Relaxed structures: HfWTi2C4

Shear strain was applied to HfWTi2C4 between [100] and [010]. The strain is the decrease of the right angle between them, in hundredths of a radian. Indices refer to the conventional cell of the ordered crystal (C2/m). On the hexagonal axes of the simpler crystal in which Hf and W aren't told apart, [010] is of the type <11-20>. Only the atoms relaxed in the strained cells.

HfWTi2C4 (C2/m), relaxed in r2SCAN (VASP):
{"group": "C2/m", "cell": {"a": 10.315, "b": 3.119, "c": 5.404, "beta": 100.24}, "sites": [["C", "4i", 0.1264, 0, 0.3835], ["C", "4i", 0.1285, 0.5, 0.8672], ["Hf", "2a", 0, 0, 0], ["Ti", "4i", 0.248, 0.5, 0.2525], ["W", "2d", 0, 0.5, 0.5]]}

HfWTi2C4 (C2/m), +1.8% shear strain between [100] and [010], relaxed in PBE (VASP):
{"group": "P-1", "cell": {"a": 3.128, "b": 5.373, "c": 5.421, "alpha": 99.8, "beta": 90.18, "gamma": 105.89}, "sites": [["C", "2i", 0.1254, 0.2532, 0.3838], ["C", "2i", 0.3725, 0.7423, 0.133], ["Hf", "1a", 0, 0, 0], ["Ti", "2i", 0.2518, 0.5044, 0.7479], ["W", "1f", 0.5, 0, 0.5]]}

HfWTi2C4 (C2/m), +3.6% shear strain between [100] and [010], relaxed in PBE (VASP):
{"group": "P-1", "cell": {"a": 3.128, "b": 5.347, "c": 5.421, "alpha": 99.8, "beta": 90.37, "gamma": 104.94}, "sites": [["C", "2i", 0.1242, 0.2532, 0.3838], ["C", "2i", 0.3739, 0.7423, 0.133], ["Hf", "1a", 0, 0, 0], ["Ti", "2i", 0.2514, 0.5044, 0.7479], ["W", "1f", 0.5, 0, 0.5]]}

HfWTi2C4 (C2/m), +5.4% shear strain between [100] and [010], relaxed in PBE (VASP):
{"group": "P-1", "cell": {"a": 3.129, "b": 5.321, "c": 5.421, "alpha": 99.8, "beta": 90.55, "gamma": 103.98}, "sites": [["C", "2i", 0.123, 0.2532, 0.3839], ["C", "2i", 0.3753, 0.7423, 0.1329], ["Hf", "1a", 0, 0, 0], ["Ti", "2i", 0.251, 0.5043, 0.7478], ["W", "1f", 0.5, 0, 0.5]]}

HfWTi2C4 (C2/m), +5.4% shear strain between [100] and [010], relaxed in r2SCAN (VASP):
{"group": "P-1", "cell": {"a": 3.12, "b": 5.309, "c": 5.405, "alpha": 99.78, "beta": 90.55, "gamma": 103.97}, "sites": [["C", "2i", 0.123, 0.2528, 0.3835], ["C", "2i", 0.3756, 0.7431, 0.1328], ["Hf", "1a", 0, 0, 0], ["Ti", "2i", 0.251, 0.504, 0.7475], ["W", "1f", 0.5, 0, 0.5]]}
